Relaxed structures from a DFT study of S on Te's site in ZnTe (F-43m)

They can include metastable forms and reference structures, such as a clean host or a free molecule. Learned potentials proposed many of the starting structures, and made any amorphous part.

A periodic cell (STe26Zn27), relaxed in r2SCAN+rVV10:
54
Lattice="9.1221 0 -9.1221 0 9.1221 -9.1221 9.1221 9.1221 0" pbc="T T T"
Zn 9.255 9.258 -18.114
Zn 12.036 12.044 -18.116
S 10.643 10.636 -16.724
Te 13.652 13.649 -16.736
Te 16.758 16.754 -16.732
Zn 12.038 9.256 -15.329
Zn 9.245 12.048 -15.325
Zn 9.121 6.093 -15.201
Zn 6.092 9.125 -15.202
Zn 15.197 12.173 -15.201
Zn 12.169 15.2 -15.201
Te 10.649 7.632 -13.717
Te 7.633 10.65 -13.716
Te 13.653 10.633 -13.716
Te 10.633 13.651 -13.714
Te 16.726 13.68 -13.685
Te 13.685 16.722 -13.685
Zn 9.122 3.05 -12.153
Zn 6.084 6.087 -12.163
Zn 12.163 6.091 -12.164
Zn 3.048 9.126 -12.154
Zn 9.122 9.126 -12.171
Zn 15.206 9.129 -12.164
Zn 12.168 12.173 -12.171
Te 10.654 4.529 -10.612
Te 7.604 7.6 -10.644
Te 13.681 7.603 -10.641
Te 10.644 10.641 -10.649
Te 16.757 10.63 -10.613
Te 4.528 10.651 -10.608
Te 7.606 13.678 -10.641
Te 13.684 13.681 -10.643
Te 10.638 16.754 -10.61
Zn 6.093 3.049 -9.126
Zn 3.046 6.093 -9.125
Zn 9.122 6.078 -9.125
Zn 15.207 6.09 -9.12
Zn 6.077 9.126 -9.127
Zn 12.161 9.134 -9.117
Zn 9.127 12.164 -9.118
Te 7.633 4.529 -7.593
Te 4.528 7.635 -7.598
Te 10.644 7.594 -7.604
Te 7.597 10.639 -7.602
Te 13.689 10.642 -7.603
Te 10.644 13.685 -7.603
Zn 6.08 6.093 -6.086
Zn 9.131 9.133 -6.086
Zn 12.161 12.165 -6.084
Te 4.56 4.558 -4.566
Te 7.606 7.603 -4.567
Te 10.644 10.64 -4.556
Zn 6.081 3.043 -3.039
Zn 9.127 6.092 -3.039

A periodic cell (STe26Zn27, charge +2), relaxed in r2SCAN+rVV10:
54
Lattice="9.1221 0 -9.1221 0 9.1221 -9.1221 9.1221 9.1221 0" pbc="T T T"
Te 16.74 16.718 -16.682
Te 13.119 13.094 -16.475
S 11.313 11.304 -16.367
Zn 12.249 9.331 -15.197
Zn 9.331 12.247 -15.2
Te 10.655 7.713 -13.785
Te 7.705 10.661 -13.79
Te 16.664 13.702 -13.755
Te 13.701 16.664 -13.764
Te 13.714 10.634 -13.489
Te 10.633 13.71 -13.492
Zn 9.125 9.144 -12.182
Zn 15.194 15.209 -12.162
Zn 12.182 12.185 -12.008
Te 10.552 4.595 -10.79
Te 4.594 10.547 -10.792
Te 7.605 7.607 -10.684
Te 16.708 10.716 -10.656
Te 13.585 7.571 -10.643
Te 10.62 10.619 -10.607
Te 7.569 13.579 -10.628
Te 13.723 13.725 -10.572
Te 10.708 16.702 -10.642
Zn 9.092 6.088 -9.152
Zn 6.082 9.103 -9.151
Zn 12.132 9.135 -9.071
Zn 9.135 12.135 -9.062
Zn 6.099 3.087 -9.049
Zn 3.078 6.098 -9.041
Te 7.681 4.551 -7.569
Te 10.618 7.562 -7.614
Te 4.555 7.676 -7.571
Te 7.568 10.61 -7.608
Te 13.683 10.644 -7.618
Te 10.656 13.669 -7.604
Zn 6.064 0.058 -6.087
Zn 0.066 6.057 -6.077
Zn 6.105 6.106 -6.091
Zn 9.091 9.087 -6.101
Zn 12.164 12.148 -6.097
Zn 12.022 6.068 -6.001
Zn 6.077 12.022 -5.989
Te 4.561 4.563 -4.622
Te 10.621 10.612 -4.627
Te 7.596 7.59 -4.525
Zn 6.092 3.027 -3.173
Zn 3.022 6.103 -3.174
Zn 12.145 9.076 -3.174
Zn 9.085 12.149 -3.177
Zn 6.104 9.061 -2.959
Zn 9.053 6.104 -2.949
Zn 2.922 2.922 -0.425
Zn 6.342 6.349 -0.306
Zn 8.848 8.858 -0.331

A periodic cell (STe26Zn27, charge -2), relaxed in r2SCAN+rVV10:
54
Lattice="9.1221 0 -9.1221 0 9.1221 -9.1221 9.1221 9.1221 0" pbc="T T T"
Zn 9.298 9.252 -18.098
Zn 12.035 11.972 -18.126
S 10.658 10.624 -16.756
Te 13.644 13.669 -16.776
Te 16.763 16.767 -16.745
Zn 11.99 9.246 -15.402
Zn 9.265 11.958 -15.377
Zn 9.129 6.128 -15.19
Zn 6.125 9.138 -15.181
Zn 15.171 12.201 -15.219
Zn 12.174 15.19 -15.208
Te 10.609 13.659 -13.75
Te 10.663 7.665 -13.713
Te 13.644 10.635 -13.742
Te 7.655 10.674 -13.713
Te 16.738 13.678 -13.686
Te 13.69 16.723 -13.692
Zn 6.094 6.091 -12.159
Zn 12.115 6.085 -12.19
Zn 9.106 9.128 -12.186
Zn 15.201 9.164 -12.181
Zn 6.082 12.127 -12.19
Zn 12.161 12.196 -12.214
Zn 9.144 3.074 -12.113
Zn 3.078 9.138 -12.134
Te 13.681 7.614 -10.665
Te 10.646 10.658 -10.659
Te 7.593 13.706 -10.67
Te 10.689 4.542 -10.583
Te 7.619 7.6 -10.635
Te 16.766 10.618 -10.613
Te 4.559 10.674 -10.616
Te 13.693 13.669 -10.642
Te 10.642 16.757 -10.626
Zn 6.144 3.07 -9.109
Zn 3.071 6.121 -9.129
Zn 9.127 6.063 -9.124
Zn 15.217 6.109 -9.115
Zn 6.072 9.13 -9.147
Zn 12.178 9.149 -9.129
Zn 9.12 12.2 -9.14
Te 7.676 4.538 -7.563
Te 10.649 7.618 -7.604
Te 4.551 7.657 -7.596
Te 7.6 10.659 -7.611
Te 13.707 10.655 -7.596
Te 10.654 13.702 -7.603
Zn 3.064 3.07 -6.067
Zn 6.07 6.079 -6.138
Zn 9.126 9.15 -6.075
Te 4.581 4.591 -4.552
Te 7.595 7.61 -4.576
Te 10.657 10.655 -4.545
Zn 9.152 6.099 -3.053

A periodic cell (STe26Zn27, charge -1, atomic moments summing to 0.5 μB), relaxed in r2SCAN+rVV10:
54
Lattice="9.1221 0 -9.1221 0 9.1221 -9.1221 9.1221 9.1221 0" pbc="T T T"
Zn 15.208 15.213 -18.232
Zn 9.271 9.256 -18.097
Zn 12.022 11.995 -18.114
Te 13.643 13.652 -16.753
S 10.641 10.622 -16.726
Te 16.754 16.755 -16.734
Zn 12.011 9.252 -15.358
Zn 9.251 11.996 -15.344
Zn 9.122 6.106 -15.193
Zn 6.104 9.129 -15.188
Zn 15.18 12.182 -15.208
Zn 12.168 15.189 -15.202
Te 10.655 7.64 -13.711
Te 13.647 10.628 -13.722
Te 7.636 10.659 -13.71
Te 10.617 13.653 -13.725
Te 16.728 13.673 -13.684
Te 13.681 16.719 -13.687
Zn 6.085 6.086 -12.162
Zn 12.14 6.085 -12.173
Zn 9.111 9.125 -12.179
Zn 15.203 9.14 -12.166
Zn 6.078 12.136 -12.167
Zn 12.162 12.182 -12.189
Zn 9.136 15.213 -12.161
Zn 9.131 3.06 -12.131
Zn 3.059 9.129 -12.141
Te 10.642 10.645 -10.651
Te 7.595 13.687 -10.651
Te 10.672 4.533 -10.597
Te 7.607 7.597 -10.639
Te 13.68 7.603 -10.647
Te 16.758 10.623 -10.609
Te 4.536 10.659 -10.608
Te 13.685 13.674 -10.641
Te 10.634 16.755 -10.614
Zn 6.114 3.06 -9.115
Zn 3.053 6.106 -9.125
Zn 9.12 6.067 -9.126
Zn 6.068 9.126 -9.135
Zn 12.167 9.137 -9.121
Zn 9.12 12.178 -9.127
Te 7.649 4.533 -7.574
Te 4.535 7.642 -7.593
Te 10.643 7.601 -7.603
Te 7.597 10.645 -7.604
Te 13.694 10.646 -7.598
Te 10.646 13.69 -7.601
Zn 3.05 3.056 -6.073
Zn 6.072 6.085 -6.107
Zn 9.126 9.137 -6.079
Te 4.57 4.569 -4.554
Te 7.599 7.603 -4.567
Te 10.648 10.646 -4.55

A periodic cell (STe63Zn64), relaxed in r2SCAN+rVV10:
128
Lattice="-12.1628 0 12.1628 0 12.1628 12.1628 -12.1628 12.1628 0" pbc="T T T"
Zn -6.082 6.083 -0.001
Zn -3.037 0.002 3.039
Zn -12.163 9.129 3.04
Te -10.642 10.686 4.514
Te -13.639 13.68 4.514
Te -4.564 4.556 4.559
Te -7.606 7.598 4.557
Zn -6.082 0.002 6.081
Zn -12.164 6.083 6.081
Zn -6.083 6.085 6.08
Zn -15.203 9.124 6.082
Zn -9.13 9.146 6.058
Zn -3.041 9.125 6.083
Zn -12.163 12.165 6.074
Zn -15.182 15.198 6.058
Te -7.605 4.556 7.599
Te -10.639 7.6 7.603
Te -4.561 7.6 7.602
Te -13.681 10.643 7.597
Te -7.606 10.644 7.604
Te -16.724 13.685 7.603
Te -10.643 13.68 7.605
Te -13.68 16.719 7.603
Zn -9.124 0.002 9.127
Zn -12.163 3.041 9.127
Zn -15.204 6.083 9.122
Zn -9.129 6.059 9.144
Zn -3.04 6.085 9.123
Zn -18.244 9.124 9.122
Zn -12.166 9.125 9.123
Zn -6.08 9.125 9.122
Zn -15.203 12.162 9.123
Zn -9.125 12.168 9.125
Zn -18.269 15.198 9.144
Zn -12.16 15.204 9.125
Zn -6.084 15.206 9.123
Zn -9.121 18.244 9.123
Te -13.682 7.596 10.644
Te -7.606 7.602 10.645
Te -16.73 10.644 10.646
Te -10.645 10.641 10.644
Te -4.561 10.645 10.647
Te -13.683 13.68 10.643
Te -7.602 13.683 10.644
Te -16.723 16.72 10.646
Te -10.641 16.722 10.644
Te -13.68 19.764 10.647
Te -10.645 4.511 10.689
Te -19.814 13.682 10.688
Zn -15.199 3.041 12.163
Zn -12.164 6.076 12.162
Zn -21.286 9.129 12.164
Zn -15.203 9.125 12.16
Zn -9.125 9.126 12.166
Zn -18.253 12.166 12.162
Zn -12.162 12.166 12.164
Zn -6.083 12.168 12.165
Zn -15.201 15.204 12.166
Zn -9.123 15.205 12.162
Zn -18.269 18.223 12.171
Zn -12.161 18.246 12.165
Zn -15.181 21.311 12.173
Zn -24.191 12.299 12.297
Zn -21.422 15.072 12.294
Te -13.637 4.511 13.683
Te -16.723 7.6 13.687
Te -10.644 7.602 13.682
Te -13.682 10.641 13.681
Te -7.602 10.642 13.685
Te -19.812 10.686 13.685
S -22.808 13.677 13.683
Te -16.721 13.68 13.683
Te -10.642 13.682 13.684
Te -4.564 13.682 13.684
Te -19.815 16.672 13.685
Te -13.681 16.722 13.685
Te -7.602 16.721 13.681
Te -16.724 19.762 13.681
Te -10.642 19.76 13.684
Te -13.635 22.851 13.684
Zn -21.422 12.295 15.069
Zn -24.199 15.075 15.074
Zn -15.183 6.059 15.197
Zn -9.123 6.08 15.203
Zn -18.269 9.146 15.196
Zn -12.16 9.127 15.202
Zn -6.084 9.125 15.205
Zn -15.2 12.167 15.202
Zn -9.123 12.164 15.203
Zn -18.25 15.204 15.204
Zn -12.164 15.205 15.203
Zn -6.084 15.203 15.202
Zn -15.203 18.244 15.205
Zn -9.125 18.242 15.201
Te -13.68 7.602 16.72
Te -16.722 10.644 16.721
Te -10.641 10.642 16.724
Te -19.815 13.679 16.675
Te -13.682 13.683 16.724
Te -7.603 13.679 16.723
Te -22.804 16.673 16.675
Te -16.729 16.72 16.722
Te -10.645 16.721 16.724
Te -19.766 19.759 16.723
Te -13.681 19.767 16.722
Te -16.72 22.805 16.723
Zn -9.121 9.125 18.242
Zn -18.268 12.173 18.221
Zn -12.16 12.168 18.244
Zn -21.285 15.205 18.24
Zn -15.203 15.206 18.242
Zn -9.124 15.203 18.242
Zn -24.318 18.224 18.22
Zn -18.244 18.247 18.244
Te -13.679 10.645 19.764
Te -16.724 13.678 19.765
Te -10.642 13.682 19.761
Te -19.766 16.721 19.76
Te -13.681 16.72 19.768
Te -22.808 19.762 19.764
Te -16.724 19.763 19.765
Te -19.766 22.806 19.769
Zn -15.179 12.174 21.309
Zn -24.316 21.311 21.308
Te -16.72 16.72 22.807
Te -19.767 19.767 22.808
Te -13.634 13.682 22.855
Te -22.805 22.85 22.853

A periodic cell (STe26Zn27, charge -1, net moment 1 μB), relaxed in HSE06:
54
Lattice="9.1221 0 -9.1221 0 9.1221 -9.1221 9.1221 9.1221 0" pbc="T T T"
Zn 15.208 15.213 -18.232
Zn 9.271 9.256 -18.097
Zn 12.022 11.995 -18.114
Te 13.643 13.652 -16.753
S 10.641 10.622 -16.726
Te 16.754 16.755 -16.734
Zn 12.011 9.252 -15.358
Zn 9.251 11.996 -15.344
Zn 9.122 6.106 -15.193
Zn 6.104 9.129 -15.188
Zn 15.18 12.182 -15.208
Zn 12.168 15.189 -15.202
Te 10.655 7.64 -13.711
Te 13.647 10.628 -13.722
Te 7.636 10.659 -13.71
Te 10.617 13.653 -13.725
Te 16.728 13.673 -13.684
Te 13.681 16.719 -13.687
Zn 6.085 6.086 -12.162
Zn 12.14 6.085 -12.173
Zn 9.111 9.125 -12.179
Zn 15.203 9.14 -12.166
Zn 6.078 12.136 -12.167
Zn 12.162 12.182 -12.189
Zn 9.136 15.213 -12.161
Zn 9.131 3.06 -12.131
Zn 3.059 9.129 -12.141
Te 10.642 10.645 -10.651
Te 7.595 13.687 -10.651
Te 10.672 4.533 -10.597
Te 7.607 7.597 -10.639
Te 13.68 7.603 -10.647
Te 16.758 10.623 -10.609
Te 4.536 10.659 -10.608
Te 13.685 13.674 -10.641
Te 10.634 16.755 -10.614
Zn 6.114 3.06 -9.115
Zn 3.053 6.106 -9.125
Zn 9.12 6.067 -9.126
Zn 6.068 9.126 -9.135
Zn 12.167 9.137 -9.121
Zn 9.12 12.178 -9.127
Te 7.649 4.533 -7.574
Te 4.535 7.642 -7.593
Te 10.643 7.601 -7.603
Te 7.597 10.645 -7.604
Te 13.694 10.646 -7.598
Te 10.646 13.69 -7.601
Zn 3.05 3.056 -6.073
Zn 6.072 6.085 -6.107
Zn 9.126 9.137 -6.079
Te 4.57 4.569 -4.554
Te 7.599 7.603 -4.567
Te 10.648 10.646 -4.55

A periodic cell (STe26Zn27), relaxed in DD-RSH-CAM:
54
Lattice="9.1221 0 -9.1221 0 9.1221 -9.1221 9.1221 9.1221 0" pbc="T T T"
Zn 9.255 9.258 -18.114
Zn 12.036 12.044 -18.116
S 10.643 10.636 -16.724
Te 13.652 13.649 -16.736
Te 16.758 16.754 -16.732
Zn 12.038 9.256 -15.329
Zn 9.245 12.048 -15.325
Zn 9.121 6.093 -15.201
Zn 6.092 9.125 -15.202
Zn 15.197 12.173 -15.201
Zn 12.169 15.2 -15.201
Te 10.649 7.632 -13.717
Te 7.633 10.65 -13.716
Te 13.653 10.633 -13.716
Te 10.633 13.651 -13.714
Te 16.726 13.68 -13.685
Te 13.685 16.722 -13.685
Zn 9.122 3.05 -12.153
Zn 6.084 6.087 -12.163
Zn 12.163 6.091 -12.164
Zn 3.048 9.126 -12.154
Zn 9.122 9.126 -12.171
Zn 15.206 9.129 -12.164
Zn 12.168 12.173 -12.171
Te 10.654 4.529 -10.612
Te 7.604 7.6 -10.644
Te 13.681 7.603 -10.641
Te 10.644 10.641 -10.649
Te 16.757 10.63 -10.613
Te 4.528 10.651 -10.608
Te 7.606 13.678 -10.641
Te 13.684 13.681 -10.643
Te 10.638 16.754 -10.61
Zn 6.093 3.049 -9.126
Zn 3.046 6.093 -9.125
Zn 9.122 6.078 -9.125
Zn 15.207 6.09 -9.12
Zn 6.077 9.126 -9.127
Zn 12.161 9.134 -9.117
Zn 9.127 12.164 -9.118
Te 7.633 4.529 -7.593
Te 4.528 7.635 -7.598
Te 10.644 7.594 -7.604
Te 7.597 10.639 -7.602
Te 13.689 10.642 -7.603
Te 10.644 13.685 -7.603
Zn 6.08 6.093 -6.086
Zn 9.131 9.133 -6.086
Zn 12.161 12.165 -6.084
Te 4.56 4.558 -4.566
Te 7.606 7.603 -4.567
Te 10.644 10.64 -4.556
Zn 6.081 3.043 -3.039
Zn 9.127 6.092 -3.039

A periodic cell (STe26Zn27, charge -1, net moment 1 μB), relaxed in DD-RSH-CAM:
54
Lattice="9.1221 0 -9.1221 0 9.1221 -9.1221 9.1221 9.1221 0" pbc="T T T"
Zn 15.209 15.212 -18.231
Zn 9.269 9.258 -18.097
Zn 12.02 11.977 -18.11
Te 13.641 13.65 -16.767
S 10.64 10.612 -16.727
Te 16.755 16.759 -16.743
Zn 12.011 9.257 -15.359
Zn 9.255 11.978 -15.349
Zn 9.12 6.11 -15.194
Zn 6.11 9.132 -15.187
Zn 15.173 12.183 -15.21
Zn 12.167 15.181 -15.202
Te 10.663 7.642 -13.714
Te 13.648 10.62 -13.721
Te 7.636 10.671 -13.71
Te 10.602 13.65 -13.728
Te 16.727 13.674 -13.684
Te 13.68 16.722 -13.688
Zn 6.084 6.087 -12.162
Zn 12.14 6.087 -12.17
Zn 9.112 9.131 -12.184
Zn 15.204 9.14 -12.165
Zn 6.079 12.129 -12.166
Zn 12.159 12.183 -12.196
Zn 9.137 15.213 -12.161
Zn 9.132 3.061 -12.127
Zn 3.06 9.132 -12.135
Te 10.642 10.648 -10.652
Te 7.593 13.688 -10.654
Te 10.683 4.529 -10.597
Te 7.609 7.599 -10.638
Te 13.683 7.603 -10.647
Te 16.759 10.618 -10.609
Te 4.536 10.671 -10.609
Te 13.684 13.674 -10.641
Te 10.624 16.759 -10.612
Zn 6.118 3.06 -9.113
Zn 3.052 6.11 -9.126
Zn 9.123 6.061 -9.121
Zn 6.064 9.131 -9.134
Zn 12.167 9.137 -9.122
Zn 9.119 12.181 -9.129
Te 7.648 4.53 -7.562
Te 4.532 7.643 -7.584
Te 10.646 7.601 -7.601
Te 7.596 10.649 -7.604
Te 13.696 10.646 -7.598
Te 10.646 13.692 -7.601
Zn 3.051 3.056 -6.072
Zn 6.074 6.088 -6.107
Zn 9.125 9.137 -6.079
Te 4.571 4.571 -4.553
Te 7.599 7.602 -4.564
Te 10.648 10.646 -4.548

A periodic cell (STe26Zn27, charge +2), relaxed in DD-RSH-CAM:
54
Lattice="9.1221 0 -9.1221 0 9.1221 -9.1221 9.1221 9.1221 0" pbc="T T T"
Te 16.737 16.721 -16.671
Te 13.075 13.056 -16.47
S 11.326 11.314 -16.414
Zn 12.243 9.341 -15.212
Zn 9.345 12.242 -15.216
Te 10.659 7.729 -13.802
Te 7.723 10.665 -13.808
Te 16.66 13.717 -13.768
Te 13.716 16.659 -13.775
Te 13.71 10.627 -13.484
Te 10.629 13.706 -13.484
Zn 6.074 6.087 -12.159
Zn 9.126 9.143 -12.187
Zn 15.225 9.059 -12.065
Zn 9.053 15.223 -12.056
Zn 12.187 12.187 -12.002
Te 10.536 4.613 -10.801
Te 4.61 10.533 -10.8
Te 7.608 7.609 -10.691
Te 13.572 7.555 -10.626
Te 10.617 10.618 -10.612
Te 16.728 10.719 -10.636
Te 7.551 13.567 -10.614
Te 13.727 13.73 -10.565
Te 10.713 16.724 -10.625
Zn 9.084 6.091 -9.152
Zn 6.088 9.094 -9.15
Zn 12.128 9.138 -9.07
Zn 9.138 12.131 -9.061
Zn 6.101 3.087 -9.046
Zn 3.078 6.1 -9.038
Te 7.686 4.543 -7.564
Te 10.621 7.558 -7.618
Te 4.548 7.684 -7.566
Te 7.564 10.614 -7.611
Te 13.687 10.643 -7.62
Te 10.654 13.672 -7.606
Zn 6.067 0.064 -6.083
Zn 0.072 6.061 -6.075
Zn 6.104 6.106 -6.1
Zn 9.09 9.085 -6.106
Zn 12.164 12.147 -6.098
Zn 12.014 6.076 -5.991
Zn 6.083 12.014 -5.981
Te 4.564 4.564 -4.621
Te 10.619 10.612 -4.624
Te 7.596 7.59 -4.521
Zn 6.1 3.017 -3.185
Zn 3.013 6.109 -3.187
Zn 12.151 9.067 -3.183
Zn 9.074 12.156 -3.186
Zn 2.902 2.906 -0.478
Zn 6.318 6.326 -0.27
Zn 8.889 8.898 -0.272

A periodic cell (STe26Zn27, charge -2), relaxed in DD-RSH-CAM:
54
Lattice="9.1221 0 -9.1221 0 9.1221 -9.1221 9.1221 9.1221 0" pbc="T T T"
Zn 9.289 9.254 -18.099
Zn 12.022 11.957 -18.114
S 10.653 10.604 -16.757
Te 13.642 13.664 -16.785
Te 16.76 16.767 -16.754
Zn 11.991 9.253 -15.4
Zn 9.276 11.94 -15.387
Zn 9.128 6.132 -15.193
Zn 6.131 9.144 -15.184
Zn 15.164 12.2 -15.22
Zn 12.171 15.18 -15.21
Te 10.673 7.663 -13.716
Te 13.649 10.625 -13.735
Te 7.655 10.688 -13.715
Te 10.598 13.653 -13.75
Te 16.74 13.676 -13.688
Te 13.689 16.727 -13.694
Zn 6.094 6.089 -12.162
Zn 12.115 6.087 -12.184
Zn 9.113 9.139 -12.192
Zn 15.2 9.156 -12.181
Zn 6.081 12.121 -12.186
Zn 12.16 12.197 -12.22
Zn 9.154 15.219 -12.177
Zn 9.145 3.074 -12.107
Zn 3.075 9.143 -12.129
Te 13.685 7.609 -10.664
Te 10.649 10.665 -10.656
Te 7.591 13.71 -10.674
Te 10.703 4.536 -10.583
Te 7.624 7.601 -10.635
Te 16.762 10.61 -10.62
Te 4.551 10.685 -10.612
Te 13.693 13.67 -10.642
Te 10.63 16.761 -10.626
Zn 6.15 3.07 -9.111
Zn 3.067 6.127 -9.131
Zn 9.135 6.054 -9.117
Zn 15.215 6.104 -9.112
Zn 6.069 9.139 -9.142
Zn 12.184 9.149 -9.134
Zn 9.117 12.208 -9.143
Te 7.674 4.531 -7.552
Te 10.655 7.623 -7.604
Te 4.546 7.657 -7.588
Te 7.605 10.667 -7.609
Te 13.708 10.659 -7.598
Te 10.654 13.706 -7.603
Zn 3.067 3.076 -6.066
Zn 6.073 6.082 -6.141
Zn 9.123 9.148 -6.073
Te 4.582 4.596 -4.55
Te 7.594 7.607 -4.572
Te 10.657 10.659 -4.547

A periodic cell (STe26Zn27), relaxed in HSE06:
54
Lattice="9.1221 0 -9.1221 0 9.1221 -9.1221 9.1221 9.1221 0" pbc="T T T"
Zn 9.255 9.258 -18.114
Zn 12.036 12.044 -18.116
S 10.643 10.636 -16.724
Te 13.652 13.649 -16.736
Te 16.758 16.754 -16.732
Zn 12.038 9.256 -15.329
Zn 9.245 12.048 -15.325
Zn 9.121 6.093 -15.201
Zn 6.092 9.125 -15.202
Zn 15.197 12.173 -15.201
Zn 12.169 15.2 -15.201
Te 10.649 7.632 -13.717
Te 7.633 10.65 -13.716
Te 13.653 10.633 -13.716
Te 10.633 13.651 -13.714
Te 16.726 13.68 -13.685
Te 13.685 16.722 -13.685
Zn 9.122 3.05 -12.153
Zn 6.084 6.087 -12.163
Zn 12.163 6.091 -12.164
Zn 3.048 9.126 -12.154
Zn 9.122 9.126 -12.171
Zn 15.206 9.129 -12.164
Zn 12.168 12.173 -12.171
Te 10.654 4.529 -10.612
Te 7.604 7.6 -10.644
Te 13.681 7.603 -10.641
Te 10.644 10.641 -10.649
Te 16.757 10.63 -10.613
Te 4.528 10.651 -10.608
Te 7.606 13.678 -10.641
Te 13.684 13.681 -10.643
Te 10.638 16.754 -10.61
Zn 6.093 3.049 -9.126
Zn 3.046 6.093 -9.125
Zn 9.122 6.078 -9.125
Zn 15.207 6.09 -9.12
Zn 6.077 9.126 -9.127
Zn 12.161 9.134 -9.117
Zn 9.127 12.164 -9.118
Te 7.633 4.529 -7.593
Te 4.528 7.635 -7.598
Te 10.644 7.594 -7.604
Te 7.597 10.639 -7.602
Te 13.689 10.642 -7.603
Te 10.644 13.685 -7.603
Zn 6.08 6.093 -6.086
Zn 9.131 9.133 -6.086
Zn 12.161 12.165 -6.084
Te 4.56 4.558 -4.566
Te 7.606 7.603 -4.567
Te 10.644 10.64 -4.556
Zn 6.081 3.043 -3.039
Zn 9.127 6.092 -3.039

A periodic cell (STe26Zn27, charge +2), relaxed in HSE06:
54
Lattice="9.1221 0 -9.1221 0 9.1221 -9.1221 9.1221 9.1221 0" pbc="T T T"
Te 16.735 16.719 -16.687
Te 13.078 13.059 -16.452
S 11.325 11.314 -16.39
Zn 12.253 9.33 -15.2
Zn 9.334 12.253 -15.203
Te 10.658 7.718 -13.792
Te 7.713 10.662 -13.798
Te 16.666 13.708 -13.761
Te 13.708 16.662 -13.767
Te 13.711 10.629 -13.487
Te 10.632 13.708 -13.487
Zn 6.075 6.088 -12.161
Zn 9.127 9.144 -12.184
Zn 9.055 15.224 -12.069
Zn 12.187 12.188 -12.005
Te 10.544 4.604 -10.796
Te 4.602 10.54 -10.795
Te 7.607 7.608 -10.689
Te 13.582 7.566 -10.635
Te 10.621 10.621 -10.611
Te 16.718 10.71 -10.646
Te 7.565 13.575 -10.625
Te 13.727 13.728 -10.568
Te 10.706 16.712 -10.635
Zn 9.088 6.092 -9.152
Zn 6.087 9.1 -9.15
Zn 12.13 9.139 -9.07
Zn 9.137 12.133 -9.062
Zn 6.098 3.083 -9.049
Zn 3.076 6.099 -9.042
Te 7.681 4.548 -7.571
Te 10.619 7.56 -7.615
Te 4.553 7.678 -7.573
Te 7.567 10.613 -7.607
Te 13.686 10.641 -7.614
Te 10.651 13.673 -7.604
Zn 6.067 0.059 -6.084
Zn 0.066 6.063 -6.077
Zn 6.103 6.106 -6.093
Zn 9.092 9.087 -6.101
Zn 12.162 12.15 -6.099
Zn 12.01 6.077 -5.986
Zn 6.084 12.012 -5.976
Te 4.563 4.561 -4.621
Te 10.621 10.613 -4.624
Te 7.596 7.59 -4.524
Zn 6.097 3.023 -3.178
Zn 3.02 6.106 -3.179
Zn 12.146 9.072 -3.177
Zn 9.078 12.151 -3.179
Zn 6.103 9.06 -2.956
Zn 2.916 2.919 -0.459
Zn 6.34 6.346 -0.307
Zn 8.866 8.873 -0.309

A periodic cell (STe26Zn27, charge -2), relaxed in HSE06:
54
Lattice="9.1221 0 -9.1221 0 9.1221 -9.1221 9.1221 9.1221 0" pbc="T T T"
Zn 9.298 9.252 -18.098
Zn 12.035 11.972 -18.126
S 10.658 10.624 -16.756
Te 13.644 13.669 -16.776
Te 16.763 16.767 -16.745
Zn 11.99 9.246 -15.402
Zn 9.265 11.958 -15.377
Zn 9.129 6.128 -15.19
Zn 6.125 9.138 -15.181
Zn 15.171 12.201 -15.219
Zn 12.174 15.19 -15.208
Te 10.609 13.659 -13.75
Te 10.663 7.665 -13.713
Te 13.644 10.635 -13.742
Te 7.655 10.674 -13.713
Te 16.738 13.678 -13.686
Te 13.69 16.723 -13.692
Zn 6.094 6.091 -12.159
Zn 12.115 6.085 -12.19
Zn 9.106 9.128 -12.186
Zn 15.201 9.164 -12.181
Zn 6.082 12.127 -12.19
Zn 12.161 12.196 -12.214
Zn 9.144 3.074 -12.113
Zn 3.078 9.138 -12.134
Te 13.681 7.614 -10.665
Te 10.646 10.658 -10.659
Te 7.593 13.706 -10.67
Te 10.689 4.542 -10.583
Te 7.619 7.6 -10.635
Te 16.766 10.618 -10.613
Te 4.559 10.674 -10.616
Te 13.693 13.669 -10.642
Te 10.642 16.757 -10.626
Zn 6.144 3.07 -9.109
Zn 3.071 6.121 -9.129
Zn 9.127 6.063 -9.124
Zn 15.217 6.109 -9.115
Zn 6.072 9.13 -9.147
Zn 12.178 9.149 -9.129
Zn 9.12 12.2 -9.14
Te 7.676 4.538 -7.563
Te 10.649 7.618 -7.604
Te 4.551 7.657 -7.596
Te 7.6 10.659 -7.611
Te 13.707 10.655 -7.596
Te 10.654 13.702 -7.603
Zn 3.064 3.07 -6.067
Zn 6.07 6.079 -6.138
Zn 9.126 9.15 -6.075
Te 4.581 4.591 -4.552
Te 7.595 7.61 -4.576
Te 10.657 10.655 -4.545
Zn 9.152 6.099 -3.053
